Relaxed structures: Ga4AlAsSb4

In Ga4AlAsSb4, a fraction x of the As atoms was replaced by P. Every composition used one cell of 20 atoms with 2 of these sites, and the atoms and the lattice relaxed.

Ga4AlAsSb4 (Cm), relaxed in r2SCAN (VASP):
{"group": "Cm", "cell": {"a": 7.418, "b": 4.286, "c": 17.655, "beta": 98.03}, "sites": [["Al", "2a", 0.0985, 0.5, 0.7957], ["As", "2a", 0.3494, 0.5, 0.549], ["Ga", "2a", 0.0007, 0, 0.0012], ["Ga", "2a", 0.1964, 0, 0.5903], ["Ga", "2a", 0.3029, 0.5, 0.4084], ["Ga", "2a", 0.4017, 0, 0.2048], ["Sb", "2a", 0.051, 0, 0.1527], ["Sb", "2a", 0.1498, 0.5, 0.9488], ["Sb", "2a", 0.2475, 0, 0.7428], ["Sb", "2a", 0.4521, 0, 0.3563]]}

Ga4AlAsSb4 (Cm), relaxed in PBEsol (VASP):
{"group": "Cm", "cell": {"a": 7.395, "b": 4.274, "c": 17.609, "beta": 98.0}, "sites": [["Al", "2a", 0.0987, 0.5, 0.7958], ["As", "2a", 0.3496, 0.5, 0.5494], ["Ga", "2a", 0.0005, 0, 0.0013], ["Ga", "2a", 0.1964, 0, 0.5898], ["Ga", "2a", 0.3029, 0.5, 0.4086], ["Ga", "2a", 0.4018, 0, 0.2049], ["Sb", "2a", 0.0509, 0, 0.1527], ["Sb", "2a", 0.1496, 0.5, 0.9489], ["Sb", "2a", 0.2475, 0, 0.7424], ["Sb", "2a", 0.452, 0, 0.3562]]}

Ga8Al2AsPSb8 (Cm), relaxed in PBEsol (VASP):
{"group": "Cm", "cell": {"a": 34.852, "b": 4.258, "c": 7.367, "beta": 94.08}, "sites": [["Al", "2a", 0.102, 0, 0.7012], ["Al", "2a", 0.1032, 0.5, 0.2004], ["As", "2a", 0.2253, 0, 0.0748], ["Ga", "2a", 0.206, 0.5, 0.8941], ["Ga", "2a", 0.2061, 0, 0.4098], ["Ga", "2a", 0.2936, 0.5, 0.5986], ["Ga", "2a", 0.2957, 0, 0.0981], ["Ga", "2a", 0.3969, 0.5, 0.3004], ["Ga", "2a", 0.397, 0, 0.7979], ["Ga", "2a", 0.4991, 0.5, 0.0004], ["Ga", "2a", 0.4995, 0, 0.4989], ["P", "2a", 0.2255, 0.5, 0.5757], ["Sb", "2a", 0.0254, 0, 0.6755], ["Sb", "2a", 0.0262, 0.5, 0.1747], ["Sb", "2a", 0.1296, 0.5, 0.8746], ["Sb", "2a", 0.1297, 0, 0.3783], ["Sb", "2a", 0.3211, 0, 0.7719], ["Sb", "2a", 0.3212, 0.5, 0.2756], ["Sb", "2a", 0.4231, 0.5, 0.975], ["Sb", "2a", 0.4237, 0, 0.474]]}

Ga4AlPSb4 (Cm), relaxed in r2SCAN (VASP):
{"group": "Cm", "cell": {"a": 7.367, "b": 4.256, "c": 17.55, "beta": 98.02}, "sites": [["Al", "2a", 0.098, 0.5, 0.7939], ["Ga", "2a", 0.0002, 0, 0.0013], ["Ga", "2a", 0.195, 0, 0.5864], ["Ga", "2a", 0.3045, 0.5, 0.4128], ["Ga", "2a", 0.4027, 0, 0.2069], ["P", "2a", 0.3492, 0.5, 0.5486], ["Sb", "2a", 0.0515, 0, 0.1535], ["Sb", "2a", 0.1491, 0.5, 0.9477], ["Sb", "2a", 0.2466, 0, 0.7398], ["Sb", "2a", 0.4532, 0, 0.359]]}

Ga4AlPSb4 (Cm), relaxed in PBEsol (VASP):
{"group": "Cm", "cell": {"a": 7.34, "b": 4.242, "c": 17.502, "beta": 97.99}, "sites": [["Al", "2a", 0.098, 0.5, 0.7939], ["Ga", "2a", 0.0006, 0, 0.0015], ["Ga", "2a", 0.1949, 0, 0.5859], ["Ga", "2a", 0.3045, 0.5, 0.4129], ["Ga", "2a", 0.4027, 0, 0.2072], ["P", "2a", 0.3493, 0.5, 0.5488], ["Sb", "2a", 0.0514, 0, 0.1536], ["Sb", "2a", 0.1493, 0.5, 0.9479], ["Sb", "2a", 0.2463, 0, 0.7392], ["Sb", "2a", 0.4531, 0, 0.359]]}
